Triclinic ScBiSe3 from first principles

This crystal was modelled from ScBiS3 (P21/m) by rearranging the Sc and Bi atoms into a pattern of space group P-1, then replacing S by Se.

Method
We optimised the atoms and lattice with plane-wave r2SCAN in VASP, keeping the symmetry. We then ran the hybrid HSE06 (VASP) on the result. For comparison we relaxed it with PBEsol (VASP).

Computing times, on virtual CPUs of a shared Intel Xeon server
Method | k-points | One run
r2SCAN (VASP) | 4×4×3 | 7.8 min on 16 CPUs
PBEsol (VASP) | 4×4×3 | 5.5 min on 12 CPUs
HSE06 (VASP) | 2×2×2 | 24 min on 16 CPUs
One run is the wall time to compute the 20-atom cell from scratch, at fixed geometry with those k-points, plus any analysis of its bands, orbitals and charges, which differs between methods.

Spin-orbit coupling is left out of the properties listed below, though the crystal holds Bi.

Properties
Property | r2SCAN | HSE06 | PBEsol
Band gap (eV) | 1.51 | 1.93 | 1.10
Formation energy (eV/atom) | −1.163 | n/a | −1.002
Volume per atom (Å³) | 28.21 | n/a | 27.00
Harmonic-mean electron mass (m_e) | 1.150 | n/a | 0.917
Harmonic-mean hole mass (m_e) | 0.44 | n/a | 0.40

In r2SCAN the gap is indirect; the valence edge is mainly Se p; the conduction edge is mainly Sc d.

Stability
At 0 K, the machine-learned potential SevenNet-l3i5 finds no imaginary vibration in a supercell of 80 atoms.

Structure
data_ScBiSe3
_symmetry_space_group_name_H-M 'P-1'
_symmetry_Int_Tables_number 2
_cell_length_a 8.022
_cell_length_b 8.14
_cell_length_c 10.793
_cell_angle_alpha 69.27
_cell_angle_beta 70.5
_cell_angle_gamma 60.85
loop_
_atom_site_label
_atom_site_fract_x
_atom_site_fract_y
_atom_site_fract_z
Se1 0.5072 0.3093 0.6664
Se2 0.462 0.2376 0.333
Se3 0.2323 0.4927 0.0117
Se4 0.2496 0.0237 0.9962
Se5 0.0553 0.7419 0.6583
Se6 0.0436 0.2931 0.653
Sc1 0.2589 0.4994 0.4849
Bi1 0.7201 0.0105 0.5256
Sc2 0.1301 0.3859 0.8466
Bi2 0.8664 0.1337 0.1386

Sc has 6 Se at 2.66 to 2.90 Å; Bi has 6 Se at 2.74 to 3.28 Å.